Relaxed structures: TaNiAl2

In TaNiAl2, every Al atom was replaced by Si, Ga or Ge. Each began in the structure of TaNiAl2, and the atoms and the lattice relaxed within its symmetry.

TaNiAl2 (I4/mmm), unstable to distortion according to a learned potential, relaxed in rev-vdW-DF2 (VASP):
{"group": "I4/mmm", "cell": {"a": 3.87, "c": 7.838}, "sites": [["Al", "4d", 0, 0.5, 0.25], ["Ni", "2b", 0, 0, 0.5], ["Ta", "2a", 0, 0, 0]]}

TaNiAl2 (I4/mmm), unstable to distortion according to a learned potential, relaxed in SCAN (VASP):
{"group": "I4/mmm", "cell": {"a": 3.857, "c": 7.663}, "sites": [["Al", "4d", 0, 0.5, 0.25], ["Ni", "2b", 0, 0, 0.5], ["Ta", "2a", 0, 0, 0]]}

TaNiAl2 (I4/mmm), unstable to distortion according to a learned potential, relaxed in PBE (CP2K):
{"group": "I4/mmm", "cell": {"a": 3.875, "c": 7.906}, "sites": [["Al", "4d", 0, 0.5, 0.25], ["Ni", "2b", 0, 0, 0.5], ["Ta", "2a", 0, 0, 0]]}

TaNiSi2 (I4/mmm), unstable to distortion according to a learned potential, relaxed in rev-vdW-DF2 (VASP):
{"group": "I4/mmm", "cell": {"a": 3.658, "c": 8.101}, "sites": [["Ni", "2b", 0, 0, 0.5], ["Si", "4d", 0, 0.5, 0.25], ["Ta", "2a", 0, 0, 0]]}

TaNiSi2 (I4/mmm), unstable to distortion according to a learned potential, relaxed in SCAN (VASP):
{"group": "I4/mmm", "cell": {"a": 3.624, "c": 8.018}, "sites": [["Ni", "2b", 0, 0, 0.5], ["Si", "4d", 0, 0.5, 0.25], ["Ta", "2a", 0, 0, 0]]}

TaNiSi2 (I4/mmm), unstable to distortion according to a learned potential, relaxed in PBE (CP2K):
{"group": "I4/mmm", "cell": {"a": 3.667, "c": 8.082}, "sites": [["Ni", "2b", 0, 0, 0.5], ["Si", "4d", 0, 0.5, 0.25], ["Ta", "2a", 0, 0, 0]]}

TaNiGa2 (I4/mmm), unstable to distortion according to a learned potential, relaxed in rev-vdW-DF2 (VASP):
{"group": "I4/mmm", "cell": {"a": 3.813, "c": 8.09}, "sites": [["Ga", "4d", 0, 0.5, 0.25], ["Ni", "2b", 0, 0, 0.5], ["Ta", "2a", 0, 0, 0]]}

TaNiGa2 (I4/mmm), unstable to distortion according to a learned potential, relaxed in SCAN (VASP):
{"group": "I4/mmm", "cell": {"a": 3.747, "c": 8.155}, "sites": [["Ga", "4d", 0, 0.5, 0.25], ["Ni", "2b", 0, 0, 0.5], ["Ta", "2a", 0, 0, 0]]}

TaNiGa2 (I4/mmm), unstable to distortion according to a learned potential, relaxed in PBE (CP2K):
{"group": "I4/mmm", "cell": {"a": 3.805, "c": 8.322}, "sites": [["Ga", "4d", 0, 0.5, 0.25], ["Ni", "2b", 0, 0, 0.5], ["Ta", "2a", 0, 0, 0]]}

TaNiGe2 (I4/mmm), unstable to distortion according to a learned potential, relaxed in rev-vdW-DF2 (VASP):
{"group": "I4/mmm", "cell": {"a": 3.774, "c": 8.354}, "sites": [["Ge", "4d", 0, 0.5, 0.25], ["Ni", "2b", 0, 0, 0.5], ["Ta", "2a", 0, 0, 0]]}

TaNiGe2 (I4/mmm), unstable to distortion according to a learned potential, relaxed in SCAN (VASP):
{"group": "I4/mmm", "cell": {"a": 3.745, "c": 8.266}, "sites": [["Ge", "4d", 0, 0.5, 0.25], ["Ni", "2b", 0, 0, 0.5], ["Ta", "2a", 0, 0, 0]]}

TaNiGe2 (I4/mmm), unstable to distortion according to a learned potential, relaxed in PBE (CP2K):
{"group": "I4/mmm", "cell": {"a": 3.805, "c": 8.365}, "sites": [["Ge", "4d", 0, 0.5, 0.25], ["Ni", "2b", 0, 0, 0.5], ["Ta", "2a", 0, 0, 0]]}

TaNiGa2 (I4/mmm), held on the lattice of TaNiAl2, spin-polarized, relaxed in PBEsol (GPAW):
{"group": "I4/mmm", "cell": {"a": 3.85, "c": 7.81}, "sites": [["Ga", "4d", 0, 0.5, 0.25], ["Ni", "2b", 0, 0, 0.5], ["Ta", "2a", 0, 0, 0]]}

TaNiGa2 (I4/mmm), held on the lattice of TaNiAl2, spin-polarized, relaxed in rev-vdW-DF2 (VASP):
{"group": "I4/mmm", "cell": {"a": 3.871, "c": 7.835}, "sites": [["Ga", "4d", 0, 0.5, 0.25], ["Ni", "2b", 0, 0, 0.5], ["Ta", "2a", 0, 0, 0]]}

TaNiGa2 (I4/mmm), held on the lattice of TaNiAl2, spin-polarized, relaxed in SCAN (VASP) (doubtful):
{"group": "I4/mmm", "cell": {"a": 3.857, "c": 7.661}, "sites": [["Ga", "4d", 0, 0.5, 0.25], ["Ni", "2b", 0, 0, 0.5], ["Ta", "2a", 0, 0, 0]]}

TaNiGa2 (I4/mmm), held on the lattice of TaNiAl2, spin-polarized, relaxed in PBE (CP2K):
{"group": "I4/mmm", "cell": {"a": 3.875, "c": 7.903}, "sites": [["Ga", "4d", 0, 0.5, 0.25], ["Ni", "2b", 0, 0, 0.5], ["Ta", "2a", 0, 0, 0]]}
